Relaxed structures: CsCdCl3

Biaxial strain was applied to CsCdCl3 in the (001) plane. Positive strain is tensile. Indices refer to the conventional cell of the ordered crystal (Pm-3m). The atoms and the rest of the lattice relaxed, so that the only stress is the imposed one.

CsCdCl3 (Pm-3m), relaxed in PBE+D3 (SIESTA):
{"group": "Pm-3m", "cell": {"a": 5.303}, "sites": [["Cd", "1b", 0.5, 0.5, 0.5], ["Cl", "3c", 0, 0.5, 0.5], ["Cs", "1a", 0, 0, 0]]}

CsCdCl3 (Pm-3m), +1% biaxial strain in the (001) plane, relaxed in PBEsol (VASP):
{"group": "P4/mmm", "cell": {"a": 5.261, "c": 5.175}, "sites": [["Cd", "1d", 0.5, 0.5, 0.5], ["Cl", "1c", 0.5, 0.5, 0], ["Cl", "2e", 0, 0.5, 0.5], ["Cs", "1a", 0, 0, 0]]}

CsCdCl3 (Pm-3m), +1% biaxial strain in the (001) plane, relaxed in LDA (GPAW):
{"group": "P4/mmm", "cell": {"a": 5.158, "c": 5.074}, "sites": [["Cd", "1d", 0.5, 0.5, 0.5], ["Cl", "1c", 0.5, 0.5, 0], ["Cl", "2e", 0, 0.5, 0.5], ["Cs", "1a", 0, 0, 0]]}

CsCdCl3 (Pm-3m), +1% biaxial strain in the (001) plane, relaxed in PBE+D3 (SIESTA):
{"group": "P4/mmm", "cell": {"a": 5.356, "c": 5.27}, "sites": [["Cd", "1d", 0.5, 0.5, 0.5], ["Cl", "1c", 0.5, 0.5, 0], ["Cl", "2e", 0, 0.5, 0.5], ["Cs", "1a", 0, 0, 0]]}

CsCdCl3 (Pm-3m), +2% biaxial strain in the (001) plane, relaxed in PBEsol (VASP):
{"group": "P4/mmm", "cell": {"a": 5.313, "c": 5.144}, "sites": [["Cd", "1d", 0.5, 0.5, 0.5], ["Cl", "1c", 0.5, 0.5, 0], ["Cl", "2e", 0, 0.5, 0.5], ["Cs", "1a", 0, 0, 0]]}

CsCdCl3 (Pm-3m), +2% biaxial strain in the (001) plane, relaxed in LDA (GPAW):
{"group": "P4/mmm", "cell": {"a": 5.209, "c": 5.043}, "sites": [["Cd", "1d", 0.5, 0.5, 0.5], ["Cl", "1c", 0.5, 0.5, 0], ["Cl", "2e", 0, 0.5, 0.5], ["Cs", "1a", 0, 0, 0]]}

CsCdCl3 (Pm-3m), +2% biaxial strain in the (001) plane, relaxed in PBE+D3 (SIESTA):
{"group": "P4/mmm", "cell": {"a": 5.409, "c": 5.236}, "sites": [["Cd", "1d", 0.5, 0.5, 0.5], ["Cl", "1c", 0.5, 0.5, 0], ["Cl", "2e", 0, 0.5, 0.5], ["Cs", "1a", 0, 0, 0]]}

CsCdCl3 (Pm-3m), +3% biaxial strain in the (001) plane, relaxed in PBEsol (VASP):
{"group": "P4/mmm", "cell": {"a": 5.365, "c": 5.114}, "sites": [["Cd", "1d", 0.5, 0.5, 0.5], ["Cl", "1c", 0.5, 0.5, 0], ["Cl", "2e", 0, 0.5, 0.5], ["Cs", "1a", 0, 0, 0]]}

CsCdCl3 (Pm-3m), +3% biaxial strain in the (001) plane, relaxed in LDA (GPAW):
{"group": "P4/mmm", "cell": {"a": 5.26, "c": 5.013}, "sites": [["Cd", "1d", 0.5, 0.5, 0.5], ["Cl", "1c", 0.5, 0.5, 0], ["Cl", "2e", 0, 0.5, 0.5], ["Cs", "1a", 0, 0, 0]]}

CsCdCl3 (Pm-3m), +3% biaxial strain in the (001) plane, relaxed in PBE+D3 (SIESTA):
{"group": "P4/mmm", "cell": {"a": 5.462, "c": 5.204}, "sites": [["Cd", "1d", 0.5, 0.5, 0.5], ["Cl", "1c", 0.5, 0.5, 0], ["Cl", "2e", 0, 0.5, 0.5], ["Cs", "1a", 0, 0, 0]]}

CsCdCl3 (Pm-3m), +3% biaxial strain in the (001) plane, other dimensions held, relaxed in PBEsol (VASP):
{"group": "P4/mmm", "cell": {"a": 5.365, "c": 5.209}, "sites": [["Cd", "1d", 0.5, 0.5, 0.5], ["Cl", "1c", 0.5, 0.5, 0], ["Cl", "2e", 0, 0.5, 0.5], ["Cs", "1a", 0, 0, 0]]}

CsCdCl3 (Pm-3m), +3% biaxial strain in the (001) plane, other dimensions held, relaxed in LDA (GPAW):
{"group": "P4/mmm", "cell": {"a": 5.26, "c": 5.107}, "sites": [["Cd", "1d", 0.5, 0.5, 0.5], ["Cl", "1c", 0.5, 0.5, 0], ["Cl", "2e", 0, 0.5, 0.5], ["Cs", "1a", 0, 0, 0]]}

CsCdCl3 (Pm-3m), +3% biaxial strain in the (001) plane, other dimensions held, relaxed in PBE+D3 (SIESTA):
{"group": "P4/mmm", "cell": {"a": 5.462, "c": 5.303}, "sites": [["Cd", "1d", 0.5, 0.5, 0.5], ["Cl", "1c", 0.5, 0.5, 0], ["Cl", "2e", 0, 0.5, 0.5], ["Cs", "1a", 0, 0, 0]]}
